Trigonal BaV2PdO8 from first principles

The starting structure is a calculated one from the Alexandria database (agm004879525).

r2SCAN: meta-GGA DFT (our DFT code), gave the structure
HSE06: hybrid DFT (our DFT code), at the r2SCAN geometry
PBEsol: plane-wave DFT (our DFT code), relaxed for itself
optB86b-vdW+U: plane-wave DFT (VASP; U = 4 eV on V d), at the r2SCAN geometry

Computing times, on virtual CPUs of a shared AMD EPYC server
Method | k-points | One run
r2SCAN (our DFT code) | 5×5×3 | 35 s on 1 CPU
PBEsol (our DFT code) | 5×5×3 | 22 s on 1 CPU
optB86b-vdW+U (VASP) | 5×5×3 | not given
r2SCAN (our DFT code, second run) | 5×5×3 | 20 s on 1 CPU
HSE06 (our DFT code) | 3×3×2 | 47 s on 1 CPU
DD-RSH-CAM (VASP) | 3×3×2 | not given
PBEsol+DMFT (w2dynamics) | 8×8×4 | not given
One run is the wall time to compute the 12-atom cell from scratch, at fixed geometry with those k-points, plus any analysis of its bands, orbitals and charges, which differs between methods. One run of DD-RSH-CAM (VASP) leaves out the run for its permittivity. DMFT's k-points and times are for primitive cells, which can have fewer atoms, and one run covers its bands and all the iterations of its loop.

The crystal is trigonal, P-3 (No. 147), with a = 5.148 Å, c = 7.415 Å. Its sites are O 2d (1/3, 2/3, 0.055), 6g (0.0368, 0.3176, 0.337); V 2d (1/3, 2/3, 0.278); Pd 1b (0, 0, 1/2); Ba 1a (0, 0, 0). V has 4 O at 1.65 to 1.73 Å; Pd has 6 O at 1.97 Å.

Property | Method and value
Band gap (eV) | r2SCAN gives 2.10, HSE06 gives 3.34, PBEsol gives 1.79, optB86b-vdW+U gives 1.84
Formation energy (eV/atom) | r2SCAN gives −2.223, PBEsol gives −2.088
Volume per atom (Å³) | r2SCAN gives 14.18, PBEsol gives 14.01
Mean static permittivity | r2SCAN gives 11.6, PBEsol gives 12.7
Bulk modulus (GPa) | PBEsol gives 40
Harmonic-mean electron mass (m_e) | r2SCAN gives 3.259, PBEsol gives 2.736
Harmonic-mean hole mass (m_e) | r2SCAN gives 2.41, PBEsol gives 2.37, optB86b-vdW+U gives 2.37

In r2SCAN the gap is indirect; the valence edge is mainly O p and Pd d; the conduction edge is mainly O p, Pd d and V d. The hybrid DD-RSH-CAM in the program VASP disagrees on the band gap, giving 4.47 eV. The machine-learned potential SevenNet-l3i5 disagrees on the volume per atom, giving 15.40 Å³. Dynamical mean-field theory (PBEsol+DMFT in w2dynamics; U = 5.2 eV and J = 0.7 eV on Pd d; a static U of 8 eV on O p) describes the paramagnet at 600 K. Such results depend on U and J, and a gap is typically 0.6 eV off. The paramagnet is an insulator, whose states are 37% Pd d just below the gap and 37% just above. It has a gap of about 2.5 eV and no large unscreened d moment.

At 0 K, r2SCAN finds no imaginary vibration at the zone centre.